Computed properties of MgCuF6 (C2/m)

MgCuF6 was derived from CaCuF6 (C2/m) by replacing Ca by Mg.

Structure relaxed by PBEsol in the program GPAW.

Computing times, on virtual CPUs of a shared Intel Xeon server
Method | k-points | One run
PBEsol (GPAW) | 8×8×8 | 84 s on 8 CPUs
r2SCAN (VASP) | 8×8×8 | not given
MS-PBEl (VASP) | 8×8×8 | not given
PBEsol+DMFT (w2dynamics) | 8×8×8 | not given
One run is the wall time to compute the 8-atom cell from scratch, at fixed geometry with those k-points, plus any analysis of its bands, orbitals and charges, which differs between methods. DMFT's k-points and times are for primitive cells, which can have fewer atoms, and one run covers its bands and all the iterations of its loop.

The cell's proportions changed by 43% as it relaxed. The density of states is a broadened average over interpolated bands, and can be 20% or more from the value at the Fermi level itself.

Formation energy (eV/atom): PBEsol gives −1.825
Volume per atom (Å³): PBEsol gives 13.30
Density of states at E_F (states/eV per atom): PBEsol gives 0.43

It has no band gap in PBEsol, and the states at the Fermi level are mainly Cu d and F p. Dynamical mean-field theory (PBEsol+DMFT in w2dynamics; U = 9.4 eV and J = 0.98 eV on Cu d; a static U of 12 eV on F p) describes the paramagnet at 600 K. Such results depend on U and J, and some true Mott insulators stay metals. The paramagnet is a metal whose quasiparticles are damped, so its mass enhancement is rough. It has a mass enhancement of 2.1 and no large unscreened d moment.

The machine-learned potential SevenNet-0 relaxes the crystal into a higher symmetry, or very nearly so.

data_MgCuF6
_symmetry_space_group_name_H-M 'C2/m'
_symmetry_Int_Tables_number 12
_cell_length_a 5.98
_cell_length_b 8.025
_cell_length_c 5.334
_cell_angle_alpha 90
_cell_angle_beta 123.74
_cell_angle_gamma 90
loop_
_atom_site_label
_atom_site_fract_x
_atom_site_fract_y
_atom_site_fract_z
F1 0.1712 0 0.4552
F2 0.3277 0.1526 0.1825
Mg1 0 0 0
Cu1 0 0.5 0.5